Relaxed structures: InGa2Al4N7

In InGa2Al4N7, every Ga atom was replaced by B, Sc or Y. Each began in the structure of InGa2Al4N7, and the atoms and the lattice relaxed within its symmetry.

InGa2Al4N7 (R3m), relaxed in PBEsol (VASP):
{"group": "R3m", "cell": {"a": 3.175, "c": 54.842}, "sites": [["Al", "3a", 0, 0, 0.2855], ["Al", "3a", 0, 0, 0.4259], ["Al", "3a", 0, 0, 0.5733], ["Al", "3a", 0, 0, 0.8608], ["Ga", "3a", 0, 0, 0.7128], ["Ga", "3a", 0, 0, 0.9987], ["In", "3a", 0, 0, 0.1439], ["N", "3a", 0, 0, 0.0341], ["N", "3a", 0, 0, 0.1835], ["N", "3a", 0, 0, 0.3199], ["N", "3a", 0, 0, 0.4599], ["N", "3a", 0, 0, 0.6078], ["N", "3a", 0, 0, 0.7484], ["N", "3a", 0, 0, 0.8954]]}

InB2Al4N7 (R3m), unstable to distortion according to a learned potential, relaxed in PBEsol (VASP):
{"group": "R3m", "cell": {"a": 3.016, "c": 52.319}, "sites": [["Al", "3a", 0, 0, 0.1388], ["Al", "3a", 0, 0, 0.4233], ["Al", "3a", 0, 0, 0.5813], ["Al", "3a", 0, 0, 0.7078], ["B", "3a", 0, 0, 0.2898], ["B", "3a", 0, 0, 0.9955], ["In", "3a", 0, 0, 0.8589], ["N", "3a", 0, 0, 0.1031], ["N", "3a", 0, 0, 0.2609], ["N", "3a", 0, 0, 0.3876], ["N", "3a", 0, 0, 0.5462], ["N", "3a", 0, 0, 0.6719], ["N", "3a", 0, 0, 0.8182], ["N", "3a", 0, 0, 0.9666]]}

InSc2Al4N7 (R3m), relaxed in PBEsol (VASP):
{"group": "R3m", "cell": {"a": 3.239, "c": 56.468}, "sites": [["Al", "3a", 0, 0, 0.2823], ["Al", "3a", 0, 0, 0.4297], ["Al", "3a", 0, 0, 0.5715], ["Al", "3a", 0, 0, 0.8607], ["In", "3a", 0, 0, 0.1455], ["N", "3a", 0, 0, 0.034], ["N", "3a", 0, 0, 0.1841], ["N", "3a", 0, 0, 0.3157], ["N", "3a", 0, 0, 0.4628], ["N", "3a", 0, 0, 0.6051], ["N", "3a", 0, 0, 0.7525], ["N", "3a", 0, 0, 0.8943], ["Sc", "3a", 0, 0, 0.715], ["Sc", "3a", 0, 0, 0.9967]]}

InY2Al4N7 (R3m), unstable to distortion according to a learned potential, relaxed in PBEsol (VASP):
{"group": "R3m", "cell": {"a": 3.305, "c": 58.23}, "sites": [["Al", "3a", 0, 0, 0.1393], ["Al", "3a", 0, 0, 0.4302], ["Al", "3a", 0, 0, 0.5664], ["Al", "3a", 0, 0, 0.7211], ["In", "3a", 0, 0, 0.8529], ["N", "3a", 0, 0, 0.1067], ["N", "3a", 0, 0, 0.2431], ["N", "3a", 0, 0, 0.3976], ["N", "3a", 0, 0, 0.5343], ["N", "3a", 0, 0, 0.6888], ["N", "3a", 0, 0, 0.8153], ["N", "3a", 0, 0, 0.9664], ["Y", "3a", 0, 0, 0.0052], ["Y", "3a", 0, 0, 0.2827]]}

InSc2Al4N7 (R3m), held on the lattice of InGa2Al4N7, relaxed in r2SCAN (VASP):
{"group": "R3m", "cell": {"a": 3.174, "c": 54.864}, "sites": [["Al", "3a", 0, 0, 0.2818], ["Al", "3a", 0, 0, 0.4298], ["Al", "3a", 0, 0, 0.5713], ["Al", "3a", 0, 0, 0.8608], ["In", "3a", 0, 0, 0.1458], ["N", "3a", 0, 0, 0.0339], ["N", "3a", 0, 0, 0.1845], ["N", "3a", 0, 0, 0.3152], ["N", "3a", 0, 0, 0.4628], ["N", "3a", 0, 0, 0.6049], ["N", "3a", 0, 0, 0.753], ["N", "3a", 0, 0, 0.8945], ["Sc", "3a", 0, 0, 0.7152], ["Sc", "3a", 0, 0, 0.9965]]}

InSc2Al4N7 (R3m), held on the lattice of InGa2Al4N7, relaxed in PBEsol (VASP):
{"group": "R3m", "cell": {"a": 3.175, "c": 54.842}, "sites": [["Al", "3a", 0, 0, 0.1393], ["Al", "3a", 0, 0, 0.4286], ["Al", "3a", 0, 0, 0.5705], ["Al", "3a", 0, 0, 0.7179], ["In", "3a", 0, 0, 0.8543], ["N", "3a", 0, 0, 0.1055], ["N", "3a", 0, 0, 0.2473], ["N", "3a", 0, 0, 0.3949], ["N", "3a", 0, 0, 0.5373], ["N", "3a", 0, 0, 0.6843], ["N", "3a", 0, 0, 0.8157], ["N", "3a", 0, 0, 0.966], ["Sc", "3a", 0, 0, 0.0033], ["Sc", "3a", 0, 0, 0.285]]}
